Relaxed structures: TiZnGa2

One point defect at a time was put into TiZnGa2: Ti vacancy; Zn-on-Ti antisite. The perfect cell has 32 atoms. Its lattice was held, and the atoms relaxed.

A neutral Ti vacancy in TiZnGa2 (P4/mmm), 32-atom cell, relaxed in PBE (GPAW):
{"group": "I4/mmm", "cell": {"a": 7.95, "c": 15.547}, "sites": [["Ga", "16n", 0, 0.2444, 0.1225], ["Ga", "16n", 0, 0.2527, 0.3755], ["Ti", "2b", 0, 0, 0.5], ["Ti", "4c", 0, 0.5, 0], ["Ti", "4d", 0, 0.5, 0.25], ["Ti", "4e", 0, 0, 0.2519], ["Zn", "8f", 0.25, 0.25, 0.25], ["Zn", "8h", 0.2434, 0.2434, 0]]}

A neutral Zn-on-Ti antisite in TiZnGa2 (P4/mmm), 32-atom cell, relaxed in PBE (GPAW):
{"group": "I4/mmm", "cell": {"a": 7.95, "c": 15.547}, "sites": [["Ga", "16n", 0, 0.2481, 0.1261], ["Ga", "16n", 0, 0.2528, 0.3763], ["Ti", "2b", 0, 0, 0.5], ["Ti", "4c", 0, 0.5, 0], ["Ti", "4d", 0, 0.5, 0.25], ["Ti", "4e", 0, 0, 0.2555], ["Zn", "2a", 0, 0, 0], ["Zn", "8f", 0.25, 0.25, 0.25], ["Zn", "8h", 0.2461, 0.2461, 0]]}
